Relaxed structures: La3BiO

In La3BiO, one O atom in 7 was replaced by B, C or F. All runs used one cell of 35 atoms, in which the atoms and the lattice relaxed.

La3BiO (R-3m), relaxed in r2SCAN:
{"group": "R-3m", "cell": {"a": 7.177, "c": 8.77}, "sites": [["Bi", "3a", 0, 0, 0], ["La", "9e", 0, 0.5, 0], ["O", "3b", 0, 0, 0.5]]}

La3BiO (R-3m), relaxed in PBEsol:
{"group": "R-3m", "cell": {"a": 7.078, "c": 8.655}, "sites": [["Bi", "3a", 0, 0, 0], ["La", "9e", 0, 0.5, 0], ["O", "3b", 0, 0, 0.5]]}

B substituting for O in La3BiO (R-3m), 1 in 7, relaxed in r2SCAN:
{"group": "R-3", "cell": {"a": 19.141, "c": 8.831}, "sites": [["B", "3b", 0, 0, 0.5], ["Bi", "3a", 0, 0, 0], ["Bi", "18f", 0.0477, 0.2378, 0.6666], ["La", "9e", 0, 0.5, 0], ["La", "18f", 0.0244, 0.1213, 0.3292], ["La", "18f", 0.0249, 0.6217, 0.3376], ["La", "18f", 0.0724, 0.8549, 0.0004], ["O", "18f", 0.0499, 0.2428, 0.1569]]}

B substituting for O in La3BiO (R-3m), 1 in 7, relaxed in PBEsol:
{"group": "R-3", "cell": {"a": 18.875, "c": 8.715}, "sites": [["B", "3b", 0, 0, 0.5], ["Bi", "3a", 0, 0, 0], ["Bi", "18f", 0.0476, 0.2378, 0.6664], ["La", "9e", 0, 0.5, 0], ["La", "18f", 0.0245, 0.122, 0.3284], ["La", "18f", 0.0246, 0.6211, 0.3379], ["La", "18f", 0.0719, 0.8552, 0.0003], ["O", "18f", 0.0499, 0.2428, 0.1578]]}

C substituting for O in La3BiO (R-3m), 1 in 7, relaxed in r2SCAN:
{"group": "R-3", "cell": {"a": 19.073, "c": 8.799}, "sites": [["Bi", "3a", 0, 0, 0], ["Bi", "18f", 0.0477, 0.2382, 0.6668], ["C", "3b", 0, 0, 0.5], ["La", "9e", 0, 0.5, 0], ["La", "18f", 0.0238, 0.1191, 0.3325], ["La", "18f", 0.0242, 0.6205, 0.3357], ["La", "18f", 0.0719, 0.8558, 0], ["O", "18f", 0.0489, 0.2404, 0.1618]]}

C substituting for O in La3BiO (R-3m), 1 in 7, relaxed in PBEsol:
{"group": "R-3", "cell": {"a": 18.811, "c": 8.683}, "sites": [["Bi", "3a", 0, 0, 0], ["Bi", "18f", 0.0477, 0.2381, 0.6666], ["C", "3b", 0, 0, 0.5], ["La", "9e", 0, 0.5, 0], ["La", "18f", 0.0239, 0.1194, 0.332], ["La", "18f", 0.0242, 0.6202, 0.3361], ["La", "18f", 0.0717, 0.856, 0.0001], ["O", "18f", 0.049, 0.2407, 0.1618]]}

F substituting for O in La3BiO (R-3m), 1 in 7, relaxed in r2SCAN:
{"group": "R-3", "cell": {"a": 19.013, "c": 8.791}, "sites": [["Bi", "3a", 0, 0, 0], ["Bi", "18f", 0.0473, 0.2372, 0.6655], ["F", "3b", 0, 0, 0.5], ["La", "9e", 0, 0.5, 0], ["La", "18f", 0.0243, 0.6193, 0.3355], ["La", "18f", 0.0247, 0.1222, 0.329], ["La", "18f", 0.0715, 0.8569, 0.0004], ["O", "18f", 0.0481, 0.2398, 0.1635]]}

F substituting for O in La3BiO (R-3m), 1 in 7, relaxed in PBEsol:
{"group": "R-3", "cell": {"a": 18.753, "c": 8.667}, "sites": [["Bi", "3a", 0, 0, 0], ["Bi", "18f", 0.0474, 0.2374, 0.6659], ["F", "3b", 0, 0, 0.5], ["La", "9e", 0, 0.5, 0], ["La", "18f", 0.0237, 0.619, 0.3342], ["La", "18f", 0.0246, 0.1221, 0.3292], ["La", "18f", 0.0715, 0.8569, 0.0002], ["O", "18f", 0.0478, 0.2389, 0.1654]]}
